Relaxed structures: ZrRuSi

Shear strain was applied to ZrRuSi between [1-100] and [11-20]. The strain is the decrease of the right angle between them, in hundredths of a radian. Only the atoms relaxed in the strained cells.

ZrRuSi (P-62m), +2.25% shear strain between [1-100] and [11-20], relaxed in PBEsol (VASP):
{"group": "Pm", "cell": {"a": 6.582, "b": 3.668, "c": 6.647, "beta": 119.03}, "sites": [["Ru", "1a", 0.0004, 0, 0.2444], ["Ru", "1a", 0.2456, 0, 0.0002], ["Ru", "1a", 0.7572, 0, 0.757], ["Si", "1a", 0.3335, 0, 0.6672], ["Si", "1a", 0.6667, 0, 0.3329], ["Si", "1b", 0.0022, 0.5, 0.0011], ["Zr", "1b", 0.413, 0.5, 0.4141], ["Zr", "1b", 0.5835, 0.5, 0.9989], ["Zr", "1b", 0.9978, 0.5, 0.5842]]}

ZrRuSi (P-62m), +4.5% shear strain between [1-100] and [11-20], relaxed in PBEsol (VASP):
{"group": "Pm", "cell": {"a": 6.517, "b": 3.668, "c": 6.648, "beta": 118.05}, "sites": [["Ru", "1a", 0.0007, 0, 0.2445], ["Ru", "1a", 0.2471, 0, 0.0003], ["Ru", "1a", 0.7586, 0, 0.7582], ["Si", "1a", 0.3337, 0, 0.6678], ["Si", "1a", 0.6666, 0, 0.3324], ["Si", "1b", 0.0046, 0.5, 0.0022], ["Zr", "1b", 0.4112, 0.5, 0.4135], ["Zr", "1b", 0.582, 0.5, 0.9978], ["Zr", "1b", 0.9955, 0.5, 0.5833]]}

ZrRuSi (P-62m), +6.75% shear strain between [1-100] and [11-20], relaxed in PBEsol (VASP):
{"group": "Pm", "cell": {"a": 6.453, "b": 3.668, "c": 6.65, "beta": 117.07}, "sites": [["Ru", "1a", 0.001, 0, 0.2447], ["Ru", "1a", 0.2487, 0, 0.0004], ["Ru", "1a", 0.7599, 0, 0.7594], ["Si", "1a", 0.3339, 0, 0.6683], ["Si", "1a", 0.6664, 0, 0.3318], ["Si", "1b", 0.007, 0.5, 0.0034], ["Zr", "1b", 0.4094, 0.5, 0.4128], ["Zr", "1b", 0.5805, 0.5, 0.9967], ["Zr", "1b", 0.9932, 0.5, 0.5826]]}
